Relaxed structures: Hf3Zr3GaSb2

Films of Hf3Zr3GaSb2 with (10-10) faces were cut to different thicknesses. Each has the bulk's composition, and bare surfaces. Indices refer to the conventional cell of the ordered crystal (P-62m). The in-plane lattice was held at the bulk's, and all atoms relaxed.

The (10-10) surface of Hf3Zr3GaSb2 (P-62m), 6.5 Å film, relaxed in r2SCAN:
9
Lattice="7.5517 0 0 0 3.9221 0 0 0 18.2296" pbc="T T F"
Zr 5.367 1.961 6.822
Sb 0.042 0 6.87
Hf 2.862 0 7.483
Hf 5.531 0 9.115
Zr 0.715 1.961 9.115
Ga 3.643 1.961 9.115
Hf 2.862 0 10.746
Sb 0.042 0 11.359
Zr 5.367 1.961 11.408

The (10-10) surface of Hf3Zr3GaSb2 (P-62m), 6.5 Å film, relaxed in PBEsol:
9
Lattice="7.5058 0 0 0 3.8606 0 0 0 18.2296" pbc="T T F"
Zr 5.315 1.93 6.832
Sb 0.037 0 6.885
Hf 2.836 0 7.488
Hf 5.52 0 9.115
Zr 0.739 1.93 9.115
Ga 3.637 1.93 9.115
Hf 2.836 0 10.741
Sb 0.037 0 11.344
Zr 5.315 1.93 11.398

The (10-10) surface of Hf3Zr3GaSb2 (P-62m), 13.0 Å film, relaxed in r2SCAN:
18
Lattice="7.5517 0 0 0 3.9221 0 0 0 24.7298" pbc="T T F"
Zr 5.339 1.961 6.737
Sb 0.034 0 6.862
Hf 2.878 0 7.455
Hf 5.581 0 9.095
Zr 0.74 1.961 9.08
Ga 3.724 1.961 9.087
Hf 2.856 0 10.685
Sb 7.543 0 11.272
Zr 5.287 1.961 11.725
Zr 1.511 1.961 13.005
Sb 3.768 0 13.458
Hf 6.632 0 14.044
Hf 1.806 0 15.634
Zr 4.516 1.961 15.65
Ga 7.5 1.961 15.642
Hf 6.654 0 17.275
Sb 3.809 0 17.868
Zr 1.563 1.961 17.993

The (10-10) surface of Hf3Zr3GaSb2 (P-62m), 13.0 Å film, relaxed in PBEsol:
18
Lattice="7.5058 0 0 0 3.8606 0 0 0 24.7298" pbc="T T F"
Zr 5.279 1.93 6.771
Sb 0.026 0 6.886
Hf 2.846 0 7.48
Hf 5.567 0 9.109
Zr 0.748 1.93 9.098
Ga 3.709 1.93 9.11
Hf 2.837 0 10.707
Sb 7.504 0 11.275
Zr 5.259 1.93 11.733
Zr 1.506 1.93 12.997
Sb 3.751 0 13.455
Hf 6.59 0 14.023
Hf 1.814 0 15.621
Zr 4.501 1.93 15.632
Ga 7.462 1.93 15.619
Hf 6.599 0 17.25
Sb 3.778 0 17.844
Zr 1.526 1.93 17.958

The (10-10) surface of Hf3Zr3GaSb2 (P-62m), 19.5 Å film, relaxed in r2SCAN:
27
Lattice="7.5517 0 0 0 3.9221 0 0 0 31.2301" pbc="T T F"
Zr 5.346 1.961 6.716
Sb 0.04 0 6.842
Hf 2.886 0 7.434
Hf 5.589 0 9.076
Zr 0.742 1.961 9.062
Ga 3.734 1.961 9.066
Hf 2.856 0 10.66
Sb 7.546 0 11.256
Zr 5.288 1.961 11.705
Zr 1.51 1.961 12.983
Sb 3.766 0 13.436
Hf 6.629 0 14.034
Hf 1.815 0 15.615
Zr 4.504 1.961 15.615
Ga 7.539 1.961 15.615
Hf 6.629 0 17.196
Sb 3.766 0 17.794
Zr 1.51 1.961 18.247
Zr 5.288 1.961 19.525
Sb 7.546 0 19.974
Hf 2.856 0 20.57
Hf 5.589 0 22.154
Zr 0.742 1.961 22.168
Ga 3.734 1.961 22.164
Hf 2.886 0 23.796
Sb 0.04 0 24.388
Zr 5.346 1.961 24.514

The (10-10) surface of Hf3Zr3GaSb2 (P-62m), 19.5 Å film, relaxed in PBEsol:
27
Lattice="7.5058 0 0 0 3.8606 0 0 0 31.2301" pbc="T T F"
Zr 5.286 1.93 6.77
Sb 0.031 0 6.882
Hf 2.851 0 7.479
Hf 5.569 0 9.105
Zr 0.752 1.93 9.097
Ga 3.711 1.93 9.109
Hf 2.835 0 10.701
Sb 7.504 0 11.275
Zr 5.261 1.93 11.73
Zr 1.506 1.93 12.996
Sb 3.75 0 13.448
Hf 6.589 0 14.028
Hf 1.821 0 15.615
Zr 4.477 1.93 15.615
Ga 7.496 1.93 15.615
Hf 6.589 0 17.202
Sb 3.75 0 17.782
Zr 1.506 1.93 18.235
Zr 5.261 1.93 19.5
Sb 7.504 0 19.955
Hf 2.835 0 20.529
Hf 5.569 0 22.125
Zr 0.752 1.93 22.133
Ga 3.711 1.93 22.121
Hf 2.851 0 23.751
Sb 0.031 0 24.348
Zr 5.286 1.93 24.46
